Relaxed structures: AlAs

A uniaxial stress strained AlAs along [11-20]. Positive strain is tensile. The atoms and the rest of the lattice relaxed, so that the only stress is the imposed one.

AlAs (P63mc), -1.2% uniaxial strain along [11-20], relaxed in PBEsol (VASP):
{"group": "Cmc2_1", "cell": {"a": 3.96, "b": 6.971, "c": 6.601}, "sites": [["Al", "4a", 0, 0.3328, 0.499], ["As", "4a", 0, 0.3357, 0.1255]]}

AlAs (P63mc), -2.4% uniaxial strain along [11-20], relaxed in PBEsol (VASP):
{"group": "Cmc2_1", "cell": {"a": 3.912, "b": 6.999, "c": 6.613}, "sites": [["Al", "4a", 0, 0.3324, 0.4986], ["As", "4a", 0, 0.338, 0.1259]]}

AlAs (P63mc), -3.6% uniaxial strain along [11-20], relaxed in PBEsol (VASP):
{"group": "Cmc2_1", "cell": {"a": 3.864, "b": 7.026, "c": 6.625}, "sites": [["Al", "4a", 0, 0.3322, 0.4981], ["As", "4a", 0, 0.3401, 0.1264]]}

AlAs (P63mc), -3.6% uniaxial strain along [11-20], other dimensions held, relaxed in PBEsol (VASP):
{"group": "Cmc2_1", "cell": {"a": 3.864, "b": 6.942, "c": 6.588}, "sites": [["Al", "4a", 0, 0.3322, 0.4979], ["As", "4a", 0, 0.3389, 0.1266]]}
